Monoclinic Ti2PdPt from first principles

This crystal was modelled from TiPt (Pmma) by replacing 50% of the Pt by Pd in an ordered pattern.

We optimised the atoms and lattice with plane-wave r2SCAN in VASP, keeping the symmetry. For comparison we relaxed it with PBEsol (VASP) and the machine-learned potential PET-OMAD-S.

Computing times, on virtual CPUs of a shared Intel Xeon server
Method | k-points | One run
r2SCAN (VASP) | 9×9×9 | not given
r2SCAN (GPAW) | 9×9×9 | 12 min on 8 CPUs
PBEsol (VASP) | 9×9×9 | not given
MS2 (VASP) | 9×9×9 | not given
mBEEF (VASP) | 9×9×9 | not given
PET-OMAD-S | n/a | under 1 s on 1 CPU
One run is the wall time to compute the 8-atom cell from scratch, at fixed geometry with those k-points, plus any analysis of its bands, orbitals and charges, which differs between methods.

The density of states is a broadened average over interpolated bands, and can be 20% or more from the value at the Fermi level itself.

The crystal is monoclinic (C2/m). Its primitive cell in POSCAR format:
Ti2PdPt
1.0
-4.5954 2.7745 0.0142
4.5954 2.7745 -0.0142
0.0151 -2.7745 -4.85
Ti Pd Pt
4 2 2
Direct
0.5262 0.2743 0.7981
0.0238 0.772 0.7981
0.4738 0.7257 0.2019
0.9762 0.228 0.2019
0.5357 0.2826 0.3182
0.4643 0.7174 0.6818
0.024 0.7807 0.3047
0.976 0.2193 0.6953

At 0 K, PET-OMAD-S finds it unstable against strain. Its r2SCAN energy of mixing from TiPt and TiPd in the Pmma structure is −13 meV/atom.

Property | r2SCAN | PBEsol | PET-OMAD-S
Formation energy (eV/atom) | −0.795 | −0.769 | −0.771
Volume per atom (Å³) | 15.46 | 15.08 | 15.05
Density of states within 0.4 eV of E_F (states/eV per atom) | 0.97 | 1.08 | n/a

It has no band gap in r2SCAN, and the states at the Fermi level are mainly Ti d.